Relaxed structures: Ti4Ta3VC8

A uniaxial stress strained Ti4Ta3VC8 along [001]. Positive strain is tensile. Indices refer to the conventional cell of the ordered crystal (C2/m). The atoms and the rest of the lattice relaxed, so that the only stress is the imposed one.

Ti4Ta3VC8 (C2/m), relaxed in PBE (GPAW):
{"group": "C2/m", "cell": {"a": 10.722, "b": 6.191, "c": 5.358, "beta": 109.46}, "sites": [["C", "4i", 0.1221, 0, 0.7492], ["C", "4i", 0.1245, 0.5, 0.7455], ["C", "8j", 0.1237, 0.2454, 0.2504], ["Ta", "2b", 0, 0.5, 0], ["Ta", "4e", 0.25, 0.25, 0], ["Ti", "4h", 0, 0.2472, 0.5], ["Ti", "4i", 0.2488, 0, 0.4992], ["V", "2a", 0, 0, 0]]}

Ti4Ta3VC8 (C2/m), -2.4% uniaxial strain along [001], relaxed in r2SCAN (VASP):
{"group": "C2/m", "cell": {"a": 10.734, "b": 6.211, "c": 5.22, "beta": 109.09}, "sites": [["C", "4i", 0.1221, 0, 0.7499], ["C", "4i", 0.1249, 0.5, 0.7458], ["C", "8j", 0.1234, 0.2454, 0.2503], ["Ta", "2b", 0, 0.5, 0], ["Ta", "4e", 0.25, 0.25, 0], ["Ti", "4h", 0, 0.2463, 0.5], ["Ti", "4i", 0.2483, 0, 0.4991], ["V", "2a", 0, 0, 0]]}

Ti4Ta3VC8 (C2/m), -2.4% uniaxial strain along [001], relaxed in PBE (GPAW):
{"group": "C2/m", "cell": {"a": 10.762, "b": 6.222, "c": 5.229, "beta": 109.13}, "sites": [["C", "4i", 0.1221, 0, 0.7494], ["C", "4i", 0.1248, 0.5, 0.745], ["C", "8j", 0.1235, 0.2454, 0.251], ["Ta", "2b", 0, 0.5, 0], ["Ta", "4e", 0.25, 0.25, 0], ["Ti", "4h", 0, 0.2465, 0.5], ["Ti", "4i", 0.2484, 0, 0.4996], ["V", "2a", 0, 0, 0]]}

Ti4Ta3VC8 (C2/m), -1.2% uniaxial strain along [001], relaxed in r2SCAN (VASP):
{"group": "C2/m", "cell": {"a": 10.716, "b": 6.195, "c": 5.284, "beta": 109.26}, "sites": [["C", "4i", 0.1222, 0, 0.7498], ["C", "4i", 0.1248, 0.5, 0.746], ["C", "8j", 0.1235, 0.2454, 0.2501], ["Ta", "2b", 0, 0.5, 0], ["Ta", "4e", 0.25, 0.25, 0], ["Ti", "4h", 0, 0.2467, 0.5], ["Ti", "4i", 0.2484, 0, 0.4988], ["V", "2a", 0, 0, 0]]}

Ti4Ta3VC8 (C2/m), -1.2% uniaxial strain along [001], relaxed in PBE (GPAW):
{"group": "C2/m", "cell": {"a": 10.741, "b": 6.206, "c": 5.293, "beta": 109.28}, "sites": [["C", "4i", 0.1221, 0, 0.7493], ["C", "4i", 0.1246, 0.5, 0.7452], ["C", "8j", 0.1236, 0.2454, 0.2507], ["Ta", "2b", 0, 0.5, 0], ["Ta", "4e", 0.25, 0.25, 0], ["Ti", "4h", 0, 0.2469, 0.5], ["Ti", "4i", 0.2486, 0, 0.4994], ["V", "2a", 0, 0, 0]]}

Ti4Ta3VC8 (C2/m), +1.2% uniaxial strain along [001], relaxed in r2SCAN (VASP):
{"group": "C2/m", "cell": {"a": 10.689, "b": 6.166, "c": 5.413, "beta": 109.71}, "sites": [["C", "4i", 0.1222, 0, 0.7496], ["C", "4i", 0.1244, 0.5, 0.7464], ["C", "8j", 0.1237, 0.2453, 0.2495], ["Ta", "2b", 0, 0.5, 0], ["Ta", "4e", 0.25, 0.25, 0], ["Ti", "4h", 0, 0.2473, 0.5], ["Ti", "4i", 0.2488, 0, 0.4984], ["V", "2a", 0, 0, 0]]}

Ti4Ta3VC8 (C2/m), +1.2% uniaxial strain along [001], relaxed in PBE (GPAW):
{"group": "C2/m", "cell": {"a": 10.706, "b": 6.177, "c": 5.422, "beta": 109.67}, "sites": [["C", "4i", 0.1221, 0, 0.7491], ["C", "4i", 0.1243, 0.5, 0.7457], ["C", "8j", 0.1238, 0.2454, 0.2502], ["Ta", "2b", 0, 0.5, 0], ["Ta", "4e", 0.25, 0.25, 0], ["Ti", "4h", 0, 0.2475, 0.5], ["Ti", "4i", 0.2489, 0, 0.499], ["V", "2a", 0, 0, 0]]}

Ti4Ta3VC8 (C2/m), +2.4% uniaxial strain along [001], relaxed in r2SCAN (VASP):
{"group": "C2/m", "cell": {"a": 10.68, "b": 6.152, "c": 5.477, "beta": 109.97}, "sites": [["C", "4i", 0.1223, 0, 0.7494], ["C", "4i", 0.1243, 0.5, 0.7466], ["C", "8j", 0.1239, 0.2453, 0.2492], ["Ta", "2b", 0, 0.5, 0], ["Ta", "4e", 0.25, 0.25, 0], ["Ti", "4h", 0, 0.2476, 0.5], ["Ti", "4i", 0.2489, 0, 0.4982], ["V", "2a", 0, 0, 0]]}

Ti4Ta3VC8 (C2/m), +2.4% uniaxial strain along [001], relaxed in PBE (GPAW):
{"group": "C2/m", "cell": {"a": 10.693, "b": 6.164, "c": 5.486, "beta": 109.91}, "sites": [["C", "4i", 0.1221, 0, 0.749], ["C", "4i", 0.1241, 0.5, 0.7459], ["C", "8j", 0.124, 0.2454, 0.2499], ["Ta", "2b", 0, 0.5, 0], ["Ta", "4e", 0.25, 0.25, 0], ["Ti", "4h", 0, 0.2478, 0.5], ["Ti", "4i", 0.2491, 0, 0.4988], ["V", "2a", 0, 0, 0]]}

Ti4Ta3VC8 (C2/m), +2.4% uniaxial strain along [001], other dimensions held, relaxed in r2SCAN (VASP):
{"group": "C2/m", "cell": {"a": 10.73, "b": 6.18, "c": 5.477, "beta": 109.9}, "sites": [["C", "4i", 0.1224, 0, 0.7496], ["C", "4i", 0.1244, 0.5, 0.7471], ["C", "8j", 0.1238, 0.2454, 0.249], ["Ta", "2b", 0, 0.5, 0], ["Ta", "4e", 0.25, 0.25, 0], ["Ti", "4h", 0, 0.2474, 0.5], ["Ti", "4i", 0.2488, 0, 0.498], ["V", "2a", 0, 0, 0]]}

Ti4Ta3VC8 (C2/m), +2.4% uniaxial strain along [001], other dimensions held, relaxed in PBE (GPAW):
{"group": "C2/m", "cell": {"a": 10.751, "b": 6.191, "c": 5.486, "beta": 109.9}, "sites": [["C", "4i", 0.1223, 0, 0.7492], ["C", "4i", 0.1242, 0.5, 0.7464], ["C", "8j", 0.124, 0.2455, 0.2497], ["Ta", "2b", 0, 0.5, 0], ["Ta", "4e", 0.25, 0.25, 0], ["Ti", "4h", 0, 0.2476, 0.5], ["Ti", "4i", 0.249, 0, 0.4986], ["V", "2a", 0, 0, 0]]}
